Crystal record: PrZrFeGe4 (Cmcm)

The starting structure is that of Zr2CuGe4 (Cmcm), with the Zr on one of its sites replaced by Pr, and Cu replaced by Fe.

VASP relaxed the atoms and the lattice in PBE, with PBE PAW potentials (Fe_pv, Ge_d, Zr_sv, Pr_3), a 520 eV cutoff, Gaussian smearing of 0.1 eV and 7×7×7 k-points along the computed cell's own vectors. The spins are collinear and spin–orbit coupling is left out, so no moment has an orbital part. An atom's moment is the part within a sphere round it, so the atoms' moments needn't add up to the cell's. In a test, such moments on V to Ni lay typically 0.2 to 0.4 μB from measured ordered moments. In a test, a search of spin orders like the one below ended with antiparallel spins for three in four known antiferromagnets, and with parallel ones for seven in eight ferromagnets.

Computing times, on virtual CPUs of a shared server
Method | k-points | Work | Runs | Total CPU time
PBE (VASP) | 7×7×7 | 1 cell of 14 atoms, relaxed | 6 | 11 h
A total includes any relaxation, mostly from another method's geometry, and further runs for band edges, spin states, other properties or references, whose cells and meshes can differ.

The 4f electrons of Pr are frozen in the core, as in Pr³⁺, so no computed moment includes theirs. By Hund's rules the free ion has 3.2 μB, from spin and orbit together, and a crystal's field can lower that. The PBE formation energy is against the pure elements, each relaxed by the same method, and has no fitted corrections. In a test on known compounds, such values lay typically 0.05 eV per atom from measured enthalpies, and over 0.18 in one case of ten. It doesn't show whether the crystal is stable against other compounds.

The crystal is orthorhombic, Cmcm (No. 63), with a = 3.848 Å, b = 36.961 Å, c = 3.829 Å. These and the sites are of the conventional cell, and the computed one has 14 atoms.

Element | Site | Position | Spin moment in PBE, without the 4f electrons of Pr (μB)
Fe | 4c | 0, 0.2501, 1/4 | 1.80
Ge | 4c | 0, 0.1024, 1/4 | 0.00
Ge | 4c | 0, 0.2097, 3/4 | −0.11
Ge | 4c | 0, 0.5250, 1/4 | 0.00
Ge | 4c | 0, 0.3975, 1/4 | 0.00
Zr | 4c | 0, 0.0419, 3/4 | 0.00
Pr | 4c | 0, 0.6707, 1/4 | −0.02

Net spin moment of the 14-atom cell, without the 4f electrons of Pr: PBE gives 3.26 μB
Formation energy: PBE gives −0.515 eV/atom
Volume: PBE gives 19.45 Å³ per atom

In PBE the state given has parallel spins, and no gap or one of under 0.1 eV. Its spins started with sizes of 3 μB on Fe. The crystal was first relaxed from a start with parallel spins, and two other patterns of signs were then tried at that geometry. The first state is the one given. The nearest other had antiparallel spins that cancel, and lay within 1 meV per atom of Fe of it, above or below. So small a difference leaves the true order open. The relaxation kept the symmetry of the atoms and their starting spins. Any distortions of under 0.02 Å were then averaged out.